Crystal record: Ta4V5 (I4/mmm)

This crystal was built from Ta4Nb5 (I4/mmm) by replacing Nb by V.

We optimised the atoms and lattice with plane-wave r2SCAN in our DFT code, keeping the symmetry. For comparison we relaxed it with the hybrid HSE06 (our DFT code), PBEsol (our DFT code) and the machine-learned potential PET-OMAD-S.

Computing times, on virtual CPUs of a shared AMD EPYC server
Method | k-points | One run
r2SCAN (our DFT code) | 9×9×9 | 58 s on 1 CPU
PBEsol (our DFT code) | 9×9×9 | 39 s on 1 CPU
SCAN (VASP) | 9×9×9 | not given
HSE06 (our DFT code) | 9×9×9 | 43 s on 16 CPUs
PET-OMAD-S | n/a | under 1 s on 1 CPU
One run is the wall time to compute the 9-atom cell from scratch, at fixed geometry with those k-points, plus any analysis of its bands, orbitals and charges, which differs between methods.

HSE06 tends to make a metal's bands too wide and its moments too large, so a GGA is often nearer to measurement. The density of states is a broadened average over interpolated bands, and can be 20% or more from the value at the Fermi level itself.

{"space_group": "I4/mmm (No. 139)", "abc_angstrom": [9.448, 9.448, 3.117], "angles": [90, 90, 90], "sites": [["V", "2a", 0, 0, 0], ["V", "8i", 0, 0.3467, 0], ["Ta", "8h", 0.3361, 0.3361, 0]]}

At 0 K, PBEsol finds no imaginary vibration at the zone centre. In r2SCAN it is unstable against its elements.

Property | r2SCAN | HSE06 | PBEsol | PET-OMAD-S
Formation energy (eV/atom) | 0.037 | 0.029 | 0.038 | 0.025
Volume per atom (Å³) | 15.46 | 15.38 | 15.11 | 15.10
Bulk modulus (GPa) | 194 | n/a | 199 | 171
Density of states at E_F (states/eV per atom) | 1.51 | 1.21 | 1.50 | n/a
Shear modulus (GPa) | 41 | n/a | 48 | 28
Debye temperature from elasticity (K) | 254 | n/a | 271 | 209
Highest phonon at Γ (cm⁻¹) | n/a | n/a | 252 | 251

It has no band gap in r2SCAN, and the states at the Fermi level are mainly V d and Ta d. It has none in HSE06 either.